Tetragonal RbMoCoAs2 from first principles

This crystal was built from RbMoFeAs2 (I-4m2; itself made from RbFe2As2 by substitution) by replacing Fe by Co.

How was it computed?
PBE: plane-wave DFT (Quantum ESPRESSO), gave the structure
PET-OMat-S: machine-learned potential, relaxed for itself

Computing times, on virtual CPUs of a shared server
Method | k-points | One run
PBE (Quantum ESPRESSO) | 9×9×9 | 3.4 min on 8 CPUs
PET-OMat-S | n/a | under 1 s on 1 CPU
One run is the wall time to compute the 5-atom cell from scratch, at fixed geometry with those k-points, plus any analysis of its bands, orbitals and charges, which differs between methods.

The density of states is a broadened average over interpolated bands, and can be 20% or more from the value at the Fermi level itself. The spins were started parallel, and another order may lie lower.

Where are the atoms?
{"space_group": "I-4m2 (No. 119)", "abc_angstrom": [3.848, 3.848, 15.31], "angles": [90, 90, 90], "sites": [["Co", "2d", 0.5, 0, 0.25], ["As", "4e", 0, 0, 0.3515], ["Rb", "2a", 0, 0, 0], ["Mo", "2c", 0, 0.5, 0.25]]}

What does the calculation predict?
Formation energy (eV/atom): PBE gives −0.267, PET-OMat-S gives −0.265
Spin moment per atom (μB): PBE gives 0.22
Volume per atom (Å³): PBE gives 22.67, PET-OMat-S gives 22.71
Bulk modulus (GPa): PET-OMat-S gives 41
Density of states at E_F (states/eV per atom): PBE gives 0.83

It has no band gap in PBE, and the states at the Fermi level are mainly Mo d and Co d.

What is known of its stability?
At 0 K, PET-OMat-S finds no imaginary vibration in a supercell of 20 atoms.